Relaxed structures: KLiTe

In KLiTe, a fraction x of the Te atoms was replaced by S. Every composition used one cell of 12 atoms with 4 of these sites, and the atoms and the lattice relaxed.

KLiTe (P4/nmm), relaxed in WC (SIESTA):
{"group": "P4/nmm", "origin": 2, "cell": {"a": 4.798, "c": 7.673}, "sites": [["K", "2c", 0.25, 0.25, 0.3339], ["Li", "2a", 0.25, 0.75, 0], ["Te", "2c", 0.25, 0.25, 0.7985]]}

K2Li2TeS (Imma), relaxed in LDA (GPAW):
{"group": "Imma", "cell": {"a": 6.3, "b": 6.413, "c": 14.235}, "sites": [["K", "4e", 0, 0.25, 0.4241], ["K", "4e", 0, 0.25, 0.9137], ["Li", "8g", 0.25, 0.027, 0.75], ["S", "4e", 0, 0.25, 0.6606], ["Te", "4e", 0, 0.25, 0.1481]]}

K2Li2TeS (Imma), relaxed in WC (SIESTA):
{"group": "Imma", "cell": {"a": 6.447, "b": 6.562, "c": 14.57}, "sites": [["K", "4e", 0, 0.25, 0.0786], ["K", "4e", 0, 0.25, 0.5863], ["Li", "8g", 0.25, 0.0274, 0.75], ["S", "4e", 0, 0.25, 0.8384], ["Te", "4e", 0, 0.25, 0.352]]}

KLiS (P4/nmm), relaxed in WC (SIESTA):
{"group": "P4/nmm", "origin": 2, "cell": {"a": 4.294, "c": 6.936}, "sites": [["K", "2c", 0.25, 0.25, 0.3398], ["Li", "2a", 0.25, 0.75, 0], ["S", "2c", 0.25, 0.25, 0.8096]]}
